Crystal record: LuScCu2Si2 (P-6m2)

LuScCu2Si2 was built from LuCuSi (P63/mmc) by making a 2 + 2 superlattice of Lu and Sc (0001) planes.

How was it computed?
The geometry is from r2SCAN (VASP, 500 eV cutoff) under symmetry constraints. Single-point runs followed with rMS-RPBEl (VASP). Values from PBEsol (GPAW) and the machine-learned potential SevenNet-0 follow a separate relaxation.

Computing times, on virtual CPUs of a shared Intel Xeon server
Method | k-points | One run
r2SCAN (VASP) | 9×9×2 | not given
PBEsol (GPAW) | 9×9×2 | 2.8 min on 6 CPUs
rMS-RPBEl (VASP) | 9×9×2 | not given
SevenNet-0 | n/a | under 1 s on 1 CPU
One run is the wall time to compute the 12-atom cell from scratch, at fixed geometry with those k-points, plus any analysis of its bands, orbitals and charges, which differs between methods.

A machine-learned potential finds that this structure, once disturbed, distorts and gains at least 12 meV per atom. rMS-RPBEl is a regularised meta-GGA “made simple”, meant for molecules on metals. The density of states is a broadened average over interpolated bands, and can be 20% or more from the value at the Fermi level itself.

Where are the atoms?
data_LuScCu2Si2
_symmetry_space_group_name_H-M 'P-6m2'
_symmetry_Int_Tables_number 187
_cell_length_a 4.06
_cell_length_b 4.06
_cell_length_c 13.994
_cell_angle_alpha 90
_cell_angle_beta 90
_cell_angle_gamma 120
loop_
_atom_site_label
_atom_site_fract_x
_atom_site_fract_y
_atom_site_fract_z
Si1 0.3333 0.6667 0.2403
Si2 0.6667 0.3333 0
Si3 0.6667 0.3333 0.5
Cu1 0.3333 0.6667 0
Cu2 0.3333 0.6667 0.5
Cu3 0.6667 0.3333 0.2289
Sc1 0 0 0.1193
Lu1 0 0 0.3691

What does the calculation predict?
Property | Method and value
Formation energy (eV/atom) | r2SCAN gives −0.677, PBEsol gives −0.678, SevenNet-0 gives −0.661
Volume per atom (Å³) | r2SCAN gives 16.65, PBEsol gives 16.18, SevenNet-0 gives 16.74
Bulk modulus (GPa) | SevenNet-0 gives 98
Density of states within 0.4 eV of E_F (states/eV per atom) | r2SCAN gives 0.36, PBEsol gives 0.42, rMS-RPBEl gives 0.40

It has no band gap in r2SCAN, and the states at the Fermi level are mainly Sc d, Cu d and Lu d.

What is known of its stability?
At 0 K, SevenNet-0 finds a vibration that is very soft or unstable.